Crystal record: LaYPtGe (Amm2)

LaYPtGe was built from LaYRhGe (Amm2) by replacing Rh by Pt.

The geometry is from PBEsol (420 eV cutoff) under symmetry constraints. Values from the hybrid HSE06 follow a separate relaxation.

Computing times, on virtual CPUs of a shared AMD EPYC server
Method | k-points | One run
PBEsol | 8×9×9 | 40 s on 1 CPU
r2SCAN | 8×9×9 | 61 s on 1 CPU
HSE06 | 7×7×7 | 65 s on 4 CPUs
One run is the wall time to compute the 4-atom cell from scratch, at fixed geometry with those k-points, plus any analysis of its bands, orbitals and charges, which differs between methods.

The plasma energy is the unscreened one, from the bands' slopes on the Fermi surface, which was sampled on a fine grid of its own, and not on the k-mesh. It is not the plasmon's energy, which is shifted by transitions between bands. Among metals that have been measured, Drude fits to optical data mostly come within 10% of such values for simple and noble metals. They are up to about 40% lower for transition metals and their compounds, and lower still for strongly correlated ones. The mean over directions is a root mean square. Spin-orbit coupling can matter with Pt: in tests on metals with 5d elements, it lowered the plasma energy by 5% typically and 17% at most. The resistivity is only the part that phonons cause in a perfect, ordered crystal, by the Boltzmann equation with harmonic phonons and no thermal expansion. In tests, half of 74 compounds measured 1.1 to 2 times r2SCAN's value, or 1.2 to 2.1 times PBEsol's, in part from their defects. A quarter measured more, carbides often several times as much, and a few about a third less than was computed. Spin-orbit coupling is left out, and can matter with Pt: in tests with Ta, W, Re, Ir and Pt, leaving it out put the resistivity 4 to 36% low. The mean over directions is the inverse of the mean conductivity, and is near a polycrystal's value. HSE06 tends to make a metal's bands too wide and its moments too large, so a GGA is often nearer to measurement.

Formation energy (eV/atom): PBEsol gives −1.005, HSE06 gives −1.144
Volume per atom (Å³): PBEsol gives 23.79, HSE06 gives 24.66
Resistivity from phonons at 300 K (mean over directions), in μΩ cm: PBEsol gives 47.6
Drude plasma energy (mean over directions), in eV: PBEsol gives 2.67

It has no band gap in PBEsol. It has none in HSE06 either.

At 0 K, PBEsol finds no imaginary vibration in a supercell of 108 atoms.

data_LaYPtGe
_symmetry_space_group_name_H-M 'Amm2'
_symmetry_Int_Tables_number 38
_cell_length_a 4.306
_cell_length_b 4.032
_cell_length_c 10.964
_cell_angle_alpha 90
_cell_angle_beta 90
_cell_angle_gamma 90
loop_
_atom_site_label
_atom_site_fract_x
_atom_site_fract_y
_atom_site_fract_z
Ge1 0.5 0 0.5811
Y1 0.5 0 0.285
Pt1 0 0 0.7339
La1 0 0 0.0081